Relaxed structures from a DFT study of Ga on In's site in InN (P63mc); neutral

They can include metastable forms, forms that only their symmetry keeps from distorting, and reference structures, such as a clean host or a free molecule. Many lattices were held, and may come from another functional.

A supercell with the defect (1 Ga, 35 In and 36 N atoms), relaxed in r2SCAN:
72
Lattice="10.6553 0 0 5.3277 9.2278 0 0 0 11.4581" pbc="T T T"
Ga 10.659 2.054 -0.001
N 10.652 2.047 1.993
N 3.549 2.049 2.157
N 7.1 2.049 2.157
N 5.324 5.123 2.166
N 8.875 5.123 2.157
N 12.429 5.123 2.157
N 7.099 8.198 2.157
N 10.652 8.199 2.167
N 14.205 8.198 2.157
In 1.752 1.034 2.805
In 8.896 1.033 2.805
In 10.651 4.075 2.805
In 5.324 1.025 2.852
In 3.547 4.097 2.856
In 7.101 4.097 2.856
In 5.324 7.176 2.856
In 8.873 7.173 2.852
In 12.43 7.173 2.852
N 1.772 1.033 4.987
N 5.331 1.031 5.031
N 8.891 1.033 4.987
N 3.552 4.102 5.032
N 7.111 4.102 5.032
N 10.659 4.095 4.987
N 5.331 7.184 5.032
N 8.88 7.178 5.031
N 12.438 7.178 5.031
In 3.544 2.047 5.717
In 7.118 2.047 5.717
In 10.659 2.054 5.706
In 5.331 5.13 5.714
In 8.895 5.124 5.717
In 12.424 5.124 5.717
In 7.108 8.219 5.717
In 10.659 8.206 5.718
In 14.211 8.219 5.717
N 3.534 2.038 7.901
N 7.114 2.038 7.901
N 10.652 2.047 7.867
N 5.324 5.123 7.887
N 8.892 5.116 7.901
N 12.412 5.116 7.901
N 7.101 8.216 7.901
N 10.652 8.199 7.893
N 14.202 8.216 7.901
In 1.746 1.037 8.622
In 5.324 1.023 8.583
In 8.901 1.037 8.622
In 3.547 4.097 8.577
In 7.101 4.097 8.577
In 10.652 4.068 8.622
In 5.324 7.175 8.577
In 8.875 7.174 8.583
In 12.428 7.174 8.583
N 3.557 4.105 10.749
N 7.106 4.105 10.749
N 5.331 7.178 10.749
N 5.331 1.035 10.762
N 1.646 1.105 10.814
N 9.017 1.105 10.814
N 10.659 3.95 10.814
N 8.877 7.176 10.762
N 12.441 7.176 10.762
In 3.524 2.058 11.443
In 7.139 2.058 11.443
In 5.331 5.13 11.448
In 8.896 5.1 11.443
In 12.423 5.1 11.443
In 7.088 8.232 11.443
In 14.23 8.231 11.443
In 10.659 8.206 11.452

A supercell with the defect (1 Ga, 95 In and 96 N atoms), relaxed in r2SCAN:
192
Lattice="14.2071 0 0 7.1036 12.3037 0 0 0 17.1871" pbc="T T T"
N 14.206 2.05 1.992
N 7.103 2.049 2.159
N 3.548 2.051 2.157
N 10.658 2.051 2.157
N 5.328 5.127 2.161
N 8.877 5.126 2.161
N 12.431 5.122 2.157
N 15.982 5.122 2.157
N 7.103 8.2 2.161
N 10.655 8.202 2.159
N 14.206 8.202 2.162
N 17.757 8.202 2.159
N 8.876 11.28 2.157
N 12.431 11.277 2.162
N 15.981 11.277 2.162
N 19.536 11.28 2.157
In 1.752 1.038 2.808
In 5.323 1.025 2.847
In 8.882 1.025 2.847
In 12.454 1.038 2.808
In 3.552 4.101 2.848
In 10.654 4.101 2.848
In 14.206 4.074 2.808
In 12.431 7.173 2.847
In 15.981 7.173 2.847
In 7.103 10.251 2.848
In 10.652 10.255 2.847
In 17.761 10.255 2.847
In 7.103 4.099 2.853
In 5.326 7.177 2.853
In 8.879 7.177 2.853
In 14.206 10.252 2.855
N 1.767 1.032 4.99
N 5.328 1.026 5.022
N 8.881 1.026 5.022
N 12.442 1.032 4.99
N 3.554 4.103 5.021
N 7.104 4.102 5.027
N 10.656 4.103 5.021
N 14.208 4.09 4.99
N 5.328 7.178 5.027
N 8.881 7.178 5.027
N 12.433 7.177 5.022
N 15.984 7.177 5.022
N 7.105 10.253 5.021
N 10.656 10.255 5.022
N 14.208 10.254 5.029
N 17.76 10.255 5.022
In 3.546 2.049 5.701
In 10.663 2.049 5.701
In 7.105 2.05 5.716
In 14.208 2.052 5.715
In 5.327 5.127 5.719
In 8.882 5.127 5.718
In 12.437 5.123 5.701
In 15.978 5.123 5.701
In 7.104 8.205 5.718
In 10.658 8.204 5.716
In 14.208 8.202 5.717
In 17.758 8.204 5.716
In 8.879 11.286 5.701
In 12.431 11.28 5.717
In 15.985 11.28 5.717
In 19.537 11.286 5.701
N 3.549 2.049 7.878
N 7.103 2.048 7.891
N 10.656 2.049 7.878
N 14.206 2.05 7.886
N 5.325 5.124 7.894
N 8.881 5.124 7.893
N 12.432 5.124 7.878
N 15.981 5.124 7.878
N 7.103 8.204 7.893
N 10.656 8.202 7.891
N 14.206 8.2 7.892
N 17.757 8.202 7.891
N 8.878 11.28 7.878
N 12.429 11.278 7.892
N 15.983 11.278 7.892
N 19.534 11.28 7.878
In 1.777 1.023 8.577
In 5.323 1.026 8.582
In 8.882 1.026 8.582
In 12.428 1.023 8.577
In 3.546 4.098 8.58
In 7.103 4.099 8.582
In 10.659 4.097 8.581
In 14.206 4.102 8.577
In 5.326 7.177 8.582
In 8.879 7.177 8.582
In 12.43 7.172 8.582
In 15.982 7.172 8.582
In 7.103 10.258 8.58
In 10.651 10.254 8.582
In 14.206 10.252 8.582
In 17.761 10.254 8.582
N 1.778 1.025 10.749
N 12.431 1.025 10.749
N 14.208 4.103 10.748
N 5.325 1.029 10.759
N 8.884 1.029 10.759
N 3.548 4.099 10.759
N 7.104 4.101 10.757
N 10.661 4.099 10.759
N 5.328 7.178 10.757
N 8.881 7.178 10.757
N 12.432 7.173 10.759
N 15.984 7.173 10.759
N 7.104 10.26 10.759
N 10.652 10.256 10.759
N 14.208 10.254 10.757
N 17.764 10.256 10.759
In 7.104 2.05 11.449
In 14.208 2.051 11.433
In 5.327 5.126 11.444
In 8.882 5.126 11.444
In 7.104 8.206 11.444
In 10.657 8.204 11.449
In 14.208 8.202 11.448
In 17.759 8.204 11.449
In 12.431 11.28 11.448
In 15.985 11.28 11.448
In 3.546 2.048 11.458
In 10.663 2.048 11.458
In 12.438 5.123 11.458
In 15.978 5.123 11.458
In 8.879 11.286 11.458
In 19.536 11.286 11.458
N 3.535 2.043 13.637
N 7.103 2.047 13.625
N 10.67 2.043 13.637
N 14.206 2.05 13.595
N 5.326 5.125 13.618
N 8.88 5.125 13.618
N 12.444 5.116 13.637
N 15.968 5.116 13.637
N 7.103 8.203 13.618
N 10.657 8.203 13.625
N 14.206 8.201 13.622
N 17.755 8.203 13.625
N 8.877 11.294 13.637
N 12.43 11.278 13.622
N 15.983 11.278 13.622
N 19.536 11.294 13.637
In 1.747 1.041 14.349
In 5.321 1.025 14.316
In 8.884 1.025 14.316
In 12.459 1.041 14.349
In 3.551 4.1 14.313
In 7.103 4.101 14.311
In 10.655 4.1 14.313
In 14.206 4.067 14.349
In 5.327 7.176 14.311
In 8.878 7.176 14.311
In 12.433 7.171 14.316
In 15.98 7.171 14.316
In 7.103 10.252 14.313
In 10.651 10.257 14.316
In 14.206 10.252 14.311
In 17.761 10.257 14.316
N 5.304 1.033 16.491
N 8.905 1.033 16.491
N 1.637 1.108 16.54
N 12.572 1.107 16.54
N 14.209 3.939 16.54
N 3.553 4.102 16.483
N 7.105 4.102 16.484
N 10.657 4.102 16.483
N 5.328 7.178 16.484
N 8.881 7.178 16.484
N 12.439 7.153 16.491
N 15.978 7.153 16.491
N 7.105 10.254 16.483
N 10.638 10.272 16.491
N 14.208 10.254 16.486
N 17.778 10.272 16.491
In 7.104 2.05 17.173
In 3.508 2.056 17.173
In 10.701 2.056 17.173
Ga 14.207 2.051 17.184
In 5.327 5.126 17.176
In 8.883 5.126 17.176
In 12.452 5.086 17.173
In 15.965 5.086 17.173
In 7.105 8.206 17.176
In 10.658 8.204 17.173
In 14.208 8.199 17.177
In 17.758 8.204 17.173
In 8.855 11.317 17.173
In 12.428 11.282 17.177
In 15.988 11.282 17.177
In 19.562 11.316 17.173

A supercell with the defect (1 Ga, 35 In and 36 N atoms), relaxed in HSE06 with r2SCAN's correction to the forces for the k-mesh:
72
Lattice="10.6243 0 0 5.3121 9.2009 0 0 0 11.4247" pbc="T T T"
N 10.621 2.041 1.993
N 3.539 2.043 2.151
N 7.079 2.043 2.151
N 5.309 5.108 2.16
N 8.849 5.108 2.151
N 12.393 5.108 2.151
N 7.079 8.174 2.151
N 10.621 8.175 2.16
N 14.163 8.174 2.151
In 1.748 1.03 2.798
In 5.308 1.022 2.844
In 8.868 1.03 2.798
In 3.536 4.086 2.847
In 7.08 4.086 2.847
In 10.62 4.064 2.797
In 5.308 7.154 2.847
In 8.848 7.152 2.844
In 12.393 7.152 2.844
N 1.767 1.03 4.974
N 5.316 1.028 5.016
N 8.865 1.03 4.974
N 3.542 4.09 5.018
N 7.09 4.09 5.018
N 10.628 4.084 4.974
N 5.316 7.163 5.018
N 8.855 7.158 5.016
N 12.401 7.158 5.016
In 3.535 2.042 5.7
In 7.097 2.042 5.7
In 10.628 2.048 5.689
In 5.316 5.115 5.698
In 8.868 5.109 5.7
In 12.388 5.109 5.7
In 7.087 8.195 5.7
In 10.628 8.182 5.701
In 14.169 8.195 5.7
N 10.621 2.042 7.844
N 3.525 2.033 7.878
N 7.093 2.033 7.878
N 5.309 5.109 7.865
N 8.865 5.102 7.878
N 12.377 5.102 7.878
N 7.081 8.192 7.878
N 10.621 8.176 7.87
N 14.161 8.192 7.878
In 1.742 1.034 8.594
In 5.309 1.02 8.558
In 8.875 1.034 8.594
In 3.536 4.086 8.552
In 7.081 4.086 8.552
In 10.621 4.057 8.594
In 5.308 7.155 8.552
In 8.85 7.153 8.558
In 12.392 7.153 8.558
N 5.316 1.032 10.731
N 3.546 4.092 10.719
N 7.085 4.092 10.719
N 5.316 7.157 10.718
N 8.851 7.155 10.731
N 12.405 7.155 10.731
N 1.646 1.099 10.78
N 8.986 1.099 10.78
N 10.628 3.943 10.78
Ga 10.628 2.047 11.424
In 3.514 2.052 11.41
In 7.117 2.052 11.41
In 5.316 5.115 11.414
In 8.869 5.086 11.41
In 12.387 5.086 11.41
In 7.067 8.206 11.41
In 10.628 8.182 11.418
In 14.189 8.206 11.41

A supercell with the defect (1 Ga, 35 In and 36 N atoms), relaxed in PBEsol with r2SCAN's correction to the forces for the k-mesh:
72
Lattice="10.6145 0 0 5.3072 9.1924 0 0 0 11.4318" pbc="T T T"
Ga 10.618 2.046 -0.001
N 10.611 2.039 1.987
N 3.535 2.04 2.15
N 7.072 2.04 2.15
N 5.304 5.103 2.16
N 8.84 5.103 2.15
N 12.381 5.103 2.15
N 7.072 8.166 2.15
N 10.611 8.167 2.16
N 14.15 8.166 2.151
In 1.745 1.03 2.801
In 5.303 1.021 2.847
In 8.862 1.03 2.801
In 10.61 4.059 2.801
In 8.839 7.145 2.847
In 12.381 7.145 2.847
In 3.533 4.081 2.85
In 7.074 4.081 2.85
In 5.303 7.148 2.85
N 1.765 1.029 4.975
N 5.311 1.028 5.018
N 8.857 1.029 4.975
N 3.539 4.087 5.019
N 7.084 4.087 5.019
N 10.619 4.079 4.975
N 5.311 7.157 5.019
N 8.847 7.151 5.018
N 12.39 7.151 5.018
In 3.531 2.04 5.706
In 7.092 2.04 5.706
In 10.618 2.046 5.695
In 5.311 5.111 5.702
In 8.861 5.104 5.706
In 12.376 5.105 5.706
In 7.081 8.188 5.705
In 10.618 8.175 5.706
In 14.156 8.188 5.706
N 10.611 2.039 7.849
N 3.521 2.03 7.881
N 7.087 2.03 7.881
N 5.304 5.104 7.867
N 8.857 5.096 7.881
N 12.365 5.096 7.881
N 7.074 8.185 7.881
N 10.611 8.168 7.873
N 14.148 8.184 7.881
In 1.741 1.032 8.603
In 5.303 1.019 8.565
In 8.866 1.032 8.604
In 3.533 4.082 8.558
In 7.074 4.082 8.558
In 10.611 4.053 8.604
In 5.303 7.148 8.558
In 8.841 7.146 8.565
In 12.38 7.146 8.565
N 5.311 1.032 10.736
N 3.543 4.089 10.723
N 7.079 4.089 10.723
N 8.843 7.149 10.736
N 12.394 7.149 10.736
N 5.311 7.151 10.723
N 1.64 1.101 10.788
N 8.982 1.101 10.788
N 10.619 3.934 10.788
In 3.51 2.05 11.418
In 7.112 2.05 11.418
In 5.311 5.111 11.423
In 8.862 5.081 11.418
In 12.374 5.081 11.418
In 7.062 8.2 11.418
In 10.618 8.175 11.426
In 14.175 8.2 11.418
